Relaxed structures: LaRuIrB2

The amount of Mn in LaRuIrB2 was varied, by putting it in place of one Ru atom in cells of 45 and 25 atoms. In each cell the atoms and the lattice relaxed.

LaRuIrB2 (I-4m2), relaxed in HSE06:
{"group": "I-4m2", "cell": {"a": 3.945, "c": 10.085}, "sites": [["B", "4e", 0, 0, 0.324], ["Ir", "2d", 0, 0.5, 0.75], ["La", "2a", 0, 0, 0], ["Ru", "2c", 0, 0.5, 0.25]]}

Mn substituting for Ru in LaRuIrB2 (I-4m2), 11.1% Mn, relaxed in r2SCAN:
{"group": "I-4m2", "cell": {"a": 11.821, "c": 10.138}, "sites": [["B", "4f", 0, 0.5, 0.0761], ["B", "8i", 0, 0.1602, 0.4248], ["B", "8i", 0, 0.1669, 0.0761], ["B", "16j", 0.166, 0.3328, 0.5766], ["Ir", "2a", 0, 0, 0], ["Ir", "8g", 0.1654, 0.1654, 0.5], ["Ir", "8i", 0, 0.3334, 0.9995], ["La", "2d", 0, 0.5, 0.75], ["La", "8h", 0.1673, 0.3327, 0.25], ["La", "8i", 0, 0.1659, 0.7491], ["Mn", "2b", 0, 0, 0.5], ["Ru", "8g", 0.1669, 0.1669, 0], ["Ru", "8i", 0, 0.3326, 0.4975]]}

Mn substituting for Ru in LaRuIrB2 (I-4m2), 11.1% Mn, relaxed in PBEsol:
{"group": "I-4m2", "cell": {"a": 11.731, "c": 9.991}, "sites": [["B", "4f", 0, 0.5, 0.0805], ["B", "8i", 0, 0.1607, 0.4214], ["B", "8i", 0, 0.1669, 0.08], ["B", "16j", 0.1661, 0.3328, 0.5803], ["Ir", "2a", 0, 0, 0], ["Ir", "8g", 0.1653, 0.1653, 0.5], ["Ir", "8i", 0, 0.3334, 0.9995], ["La", "2d", 0, 0.5, 0.75], ["La", "8h", 0.1671, 0.3329, 0.25], ["La", "8i", 0, 0.1658, 0.749], ["Mn", "2b", 0, 0, 0.5], ["Ru", "8g", 0.167, 0.167, 0], ["Ru", "8i", 0, 0.3326, 0.4977]]}

Mn substituting for Ru in LaRuIrB2 (I-4m2), 11.1% Mn, relaxed in r2SCAN+SOC:
{"group": "I-4m2", "cell": {"a": 11.809, "c": 10.148}, "sites": [["B", "4f", 0, 0.5, 0.0765], ["B", "8i", 0, 0.16, 0.4247], ["B", "8i", 0, 0.1668, 0.0764], ["B", "16j", 0.166, 0.3328, 0.5767], ["Ir", "2a", 0, 0, 0], ["Ir", "8g", 0.1654, 0.1654, 0.5], ["Ir", "8i", 0, 0.3334, 0.9996], ["La", "2d", 0, 0.5, 0.75], ["La", "8h", 0.1673, 0.3327, 0.25], ["La", "8i", 0, 0.1659, 0.749], ["Mn", "2b", 0, 0, 0.5], ["Ru", "8g", 0.1669, 0.1669, 0], ["Ru", "8i", 0, 0.3326, 0.4974]]}

Mn substituting for Ru in LaRuIrB2 (I-4m2), 11.1% Mn, relaxed in HSE06:
{"group": "I-4m2", "cell": {"a": 11.829, "c": 10.058}, "sites": [["B", "4f", 0, 0.5, 0.0723], ["B", "8i", 0, 0.1587, 0.4278], ["B", "8i", 0, 0.1666, 0.0734], ["B", "16j", 0.1661, 0.3328, 0.5727], ["Ir", "2a", 0, 0, 0], ["Ir", "8g", 0.1658, 0.1658, 0.5], ["Ir", "8i", 0, 0.3332, 0.9996], ["La", "2d", 0, 0.5, 0.75], ["La", "8h", 0.1673, 0.3327, 0.25], ["La", "8i", 0, 0.1648, 0.7481], ["Mn", "2b", 0, 0, 0.5], ["Ru", "8g", 0.1667, 0.1667, 0], ["Ru", "8i", 0, 0.3326, 0.4971]]}

Mn substituting for Ru in LaRuIrB2 (I-4m2), 20% Mn, relaxed in r2SCAN:
{"group": "I-4", "cell": {"a": 8.797, "c": 10.138}, "sites": [["B", "4e", 0, 0, 0.3259], ["B", "8g", 0.0959, 0.692, 0.8253], ["B", "8g", 0.1007, 0.7005, 0.1748], ["Ir", "2c", 0, 0.5, 0.25], ["Ir", "8g", 0.0993, 0.2022, 0.7499], ["La", "2a", 0, 0, 0], ["La", "8g", 0.0978, 0.6993, 0.5007], ["Mn", "2d", 0, 0.5, 0.75], ["Ru", "8g", 0.1006, 0.1993, 0.2478]]}

Mn substituting for Ru in LaRuIrB2 (I-4m2), 20% Mn, relaxed in PBEsol:
{"group": "I-4", "cell": {"a": 8.721, "c": 10.001}, "sites": [["B", "4e", 0, 0, 0.3306], ["B", "8g", 0.0963, 0.693, 0.8295], ["B", "8g", 0.1008, 0.7004, 0.1701], ["Ir", "2c", 0, 0.5, 0.25], ["Ir", "8g", 0.0993, 0.2024, 0.7497], ["La", "2a", 0, 0, 0], ["La", "8g", 0.0979, 0.6993, 0.5007], ["Mn", "2d", 0, 0.5, 0.75], ["Ru", "8g", 0.1004, 0.1993, 0.248]]}

Mn substituting for Ru in LaRuIrB2 (I-4m2), 20% Mn, relaxed in r2SCAN+SOC:
{"group": "I-4", "cell": {"a": 8.786, "c": 10.15}, "sites": [["B", "4e", 0, 0, 0.3263], ["B", "8g", 0.096, 0.6921, 0.8256], ["B", "8g", 0.1007, 0.7005, 0.1743], ["Ir", "2c", 0, 0.5, 0.25], ["Ir", "8g", 0.0993, 0.2022, 0.7499], ["La", "2a", 0, 0, 0], ["La", "8g", 0.0978, 0.6994, 0.5007], ["Mn", "2d", 0, 0.5, 0.75], ["Ru", "8g", 0.1006, 0.1993, 0.2478]]}

Mn substituting for Ru in LaRuIrB2 (I-4m2), 20% Mn, relaxed in HSE06:
{"group": "I-4", "cell": {"a": 8.806, "c": 10.048}, "sites": [["B", "4e", 0, 0, 0.3215], ["B", "8g", 0.0952, 0.6907, 0.8221], ["B", "8g", 0.1004, 0.7006, 0.1782], ["Ir", "2c", 0, 0.5, 0.25], ["Ir", "8g", 0.0995, 0.2014, 0.7498], ["La", "2a", 0, 0, 0], ["La", "8g", 0.0975, 0.6984, 0.5014], ["Mn", "2d", 0, 0.5, 0.75], ["Ru", "8g", 0.101, 0.1996, 0.2477]]}
